Relaxed structures: Al2SiO5

In Al2SiO5, one Al atom in 8 (site 2 of 4) was replaced by Mg or Ga. All runs used one cell of 32 atoms, in which the atoms and the lattice relaxed.

Ga substituting for Al (site 2 of 4) in Al2SiO5 (P-1), 1 in 8, relaxed in r2SCAN (VASP):
32
Lattice="5.598 0.0021 -0.0081 1.3824 7.015 -0.0003 -0.0091 2.2143 7.5591" pbc="T T T"
O 3.392 2.157 0.405
O 0.759 2.133 0.485
Si 4.931 5.072 0.462
Al 4.843 0.982 0.612
O 1.955 6.568 1.115
O 4.982 6.595 1.077
O 4.916 4.023 1.731
O 2.054 4.106 2.064
Al 3.483 2.94 2.233
Al 0.685 2.771 2.272
O 4.779 1.592 2.354
Si 2.029 5.692 2.504
O 2.166 1.707 2.796
Ga 4.81 7.157 2.9
O 3.356 5.978 3.398
O 6.363 6.062 3.452
O 0.628 3.147 4.123
O 3.589 3.2 4.189
Al 2.14 2.065 4.641
O 4.776 7.564 4.811
Si 4.938 3.526 5.044
O 2.215 7.674 5.18
Al 3.483 6.295 5.333
Al 6.287 6.473 5.282
O 4.912 5.121 5.474
O 2.053 5.224 5.823
O 2.001 2.641 6.405
O 5.033 2.664 6.442
Al 2.138 8.266 6.929
Si 2.045 4.148 7.069
O 3.572 7.065 7.149
O 6.225 7.094 7.058

Ga substituting for Al (site 2 of 4) in Al2SiO5 (P-1), 1 in 8, relaxed in PBEsol (VASP):
32
Lattice="5.6161 0.0021 -0.008 1.3868 7.034 -0.0003 -0.009 2.2203 7.5815" pbc="T T T"
O 3.404 2.169 0.406
O 0.756 2.142 0.487
Si 4.949 5.087 0.466
Al 4.857 0.987 0.613
O 1.96 6.592 1.116
O 4.994 6.619 1.081
O 4.934 4.035 1.743
O 2.059 4.115 2.066
Al 3.495 2.949 2.24
Al 0.687 2.778 2.279
O 4.795 1.596 2.363
Si 2.034 5.709 2.51
O 2.174 1.71 2.803
Ga 4.824 7.175 2.908
O 3.37 5.992 3.409
O 6.379 6.078 3.463
O 0.635 3.155 4.134
O 3.599 3.21 4.2
Al 2.149 2.069 4.655
O 4.793 7.585 4.823
Si 4.957 3.535 5.06
O 2.223 7.694 5.194
Al 3.495 6.309 5.349
Al 6.308 6.492 5.297
O 4.931 5.136 5.495
O 2.057 5.237 5.834
O 2.011 2.643 6.426
O 5.05 2.665 6.462
Al 2.147 8.287 6.951
Si 2.05 4.159 7.089
O 6.249 7.112 7.079
O 3.582 7.08 7.17
